GdAuAgIn4 (Pnma)

The starting structure is that of LaAu2In4 (Pnma), with La replaced by Gd, and the Au on one of its sites replaced by Ag.

VASP relaxed the atoms and the lattice in PBE+U, with PBE PAW potentials (Ag, In_d, Gd, Au), a 520 eV cutoff, Gaussian smearing of 0.1 eV, U = 6 eV on Gd f and 2×6×4 k-points along the computed cell's own vectors. The spins are collinear and spin–orbit coupling is left out, so no moment has an orbital part. An atom's moment is the part within a sphere round it, so the atoms' moments needn't add up to the cell's. In a test, a search of spin orders like the one below ended with antiparallel spins for three in four known antiferromagnets, and with parallel ones for seven in eight ferromagnets.

Computing times, on virtual CPUs of a shared Intel Xeon server
Method | k-points | Work | Runs | Total CPU time
PBE+U (VASP) | 2×6×4 | 1 cell of 28 atoms, relaxed | 6 | 62 h
A total includes any relaxation, mostly from another method's geometry, and further runs for band edges, spin states, other properties or references, whose cells and meshes can differ.

The PBE+U formation energy is against the pure elements, each relaxed by the same method, and has no fitted corrections. In a test on known compounds, such values lay typically 0.05 eV per atom from measured enthalpies, and over 0.18 in one case of ten. It doesn't show whether the crystal is stable against other compounds.

Property | Method and value
Net spin moment of the 28-atom cell | PBE+U gives 29.00 μB
Formation energy | PBE+U gives −0.300 eV/atom
Volume | PBE+U gives 23.74 Å³ per atom

In PBE+U the state given has parallel spins, and no gap or one of under 0.1 eV. Its spins started with sizes of 7 μB on Gd. The crystal was first relaxed from a start with parallel spins, and two other patterns of signs were then tried at that geometry. The first state is the one given. The nearest other had antiparallel spins that cancel, and lay 4 meV per atom of Gd above it. So small a difference leaves the true order open. The relaxation kept the symmetry of the atoms and their starting spins. Any distortions of under 0.02 Å were then averaged out.

The crystal is orthorhombic, Pnma (No. 62), with a = 18.651 Å, b = 4.628 Å, c = 7.702 Å. These and the sites are of the conventional cell, and the computed one has 28 atoms.

Element | Site | Position | Spin moment in PBE+U (μB)
Ag | 4c | 0.0394, 1/4, 0.7485 | −0.01
In | 4c | 0.1858, 1/4, 0.2511 | −0.01
In | 4c | 0.1854, 1/4, 0.8405 | −0.01
In | 4c | 0.0327, 1/4, 0.3743 | −0.01
In | 4c | 0.4341, 1/4, 0.4829 | −0.01
Gd | 4c | 0.3537, 1/4, 0.0437 | 6.96
Au | 4c | 0.2199, 3/4, 0.0486 | −0.01